LuZrAu4 (C2/m)

The starting structure is that of ZrAg2 (I4/mmm), with Ag replaced by Au and half of the Zr replaced by Lu in one ordered arrangement.

How was it computed?
Structure relaxed by PBE in a DFT program. Relaxed separately: the machine-learned potential PET-MAD-S 1.6.

Computing times, on virtual CPUs of a shared Intel Xeon (Granite Rapids) server
Method | k-points | One run
PBE | 11×11×6 | 2.6 min on 2 CPUs
r2SCAN | 11×11×6 | 2.7 min on 4 CPUs
PET-MAD-S 1.6 | n/a | under 1 s on 1 CPU
One run is the wall time to compute the 6-atom cell from scratch, at fixed geometry with those k-points, plus any analysis of its bands, orbitals and charges, which differs between methods.

The density of states is a broadened average over interpolated bands, and can be 20% or more from the value at the Fermi level itself.

Where are the atoms?
data_LuZrAu4
_symmetry_space_group_name_H-M 'C2/m'
_symmetry_Int_Tables_number 12
_cell_length_a 9.598
_cell_length_b 3.657
_cell_length_c 7.248
_cell_angle_alpha 90
_cell_angle_beta 112.08
_cell_angle_gamma 90
loop_
_atom_site_label
_atom_site_fract_x
_atom_site_fract_y
_atom_site_fract_z
Zr1 0 0 0.5
Lu1 0 0 0
Au1 0.3341 0 0.6602
Au2 0.3346 0 0.1748

What is known of its stability?
At 0 K, PBE finds no imaginary vibration at the zone centre.

What does the calculation predict?
Property | PBE | PET-MAD-S 1.6
Formation energy (eV/atom) | −0.746 | −0.759
Volume per atom (Å³) | 19.65 | 19.25
Bulk modulus (GPa) | n/a | 119
Density of states at E_F (states/eV per atom) | 0.25 | n/a
Highest phonon at Γ (cm⁻¹) | 176 | 173

It has no band gap in PBE.